Hexagonal BaMoSe3 from first principles

This crystal was built from BaTiSe3 (P63/mmc) by replacing Ti by Mo.

VASP relaxed the cell in r2SCAN, with PBE PAW potentials (Se, Mo_sv, Ba_sv_GW), a 520 eV cutoff, Gaussian smearing of 0.1 eV. That geometry also served for the hybrid HSE06 (VASP). A copy was also relaxed with PBEsol (Quantum ESPRESSO) and the machine-learned potential PET-OMat-S.

Computing times, on virtual CPUs of a shared Intel Xeon server
Method | k-points | One run
r2SCAN (VASP) | 5×5×5 | not given
PBEsol (Quantum ESPRESSO) | 5×5×5 | 3.6 min on 8 CPUs
LAK (VASP) | 5×5×5 | not given
HSE06 (VASP) | 6×6×6 | not given
HSE12s (VASP) | 3×3×3 | not given
PET-OMat-S | n/a | under 1 s on 1 CPU
PBEsol+DMFT (w2dynamics) | 6×6×6 | not given
One run is the wall time to compute the 10-atom cell from scratch, at fixed geometry with those k-points, plus any analysis of its bands, orbitals and charges, which differs between methods. HSE06 (VASP) takes its exact exchange from every second k-point along each axis. DMFT's k-points and times are for primitive cells, which can have fewer atoms, and one run covers its bands and all the iterations of its loop.

In a related crystal, the density of states at E_F still moved on a denser k-mesh. r2SCAN tends to overstate a metal's moments. HSE06 tends to make a metal's bands too wide and its moments too large, so a GGA is often nearer to measurement. The density of states is a broadened average over interpolated bands, and can be 20% or more from the value at the Fermi level itself. The spins were started parallel, and another order may lie lower.

data_BaMoSe3
_symmetry_space_group_name_H-M 'P63/mmc'
_symmetry_Int_Tables_number 194
_cell_length_a 7.087
_cell_length_b 7.087
_cell_length_c 6.044
_cell_angle_alpha 90
_cell_angle_beta 90
_cell_angle_gamma 120
loop_
_atom_site_label
_atom_site_fract_x
_atom_site_fract_y
_atom_site_fract_z
Mo1 0 0 0
Se1 0.3394 0.1697 0.25
Ba1 0.3333 0.6667 0.25

Property | r2SCAN | HSE06 | PBEsol | PET-OMat-S
Formation energy (eV/atom) | −1.239 | n/a | −1.031 | −1.015
Spin moment per atom (μB) | 0.30 | 0.30 | 0.26 | n/a
Volume per atom (Å³) | 26.29 | n/a | 24.71 | 26.35
Bulk modulus (GPa) | n/a | n/a | n/a | 44
Density of states at E_F (states/eV per atom) | 0.39 | 0.30 | 0.43 | n/a

It has no band gap in r2SCAN, and the states at the Fermi level are mainly Mo d and Se p. It has none in HSE06 either. Dynamical mean-field theory (PBEsol+DMFT in w2dynamics; U = 3.2 eV and J = 0.53 eV on Mo d; a static U of 3 eV on Se p) describes the paramagnet at 600 K. Such results depend on U and J, and some true Mott insulators stay metals. The paramagnet is a metal whose quasiparticles are damped, so its mass enhancement is rough. It has a mass enhancement of 2.8 and unscreened d moments of up to 1.3 μB.

At 0 K, PET-OMat-S finds it unstable, with imaginary vibration at the zone centre (down to 93i cm⁻¹).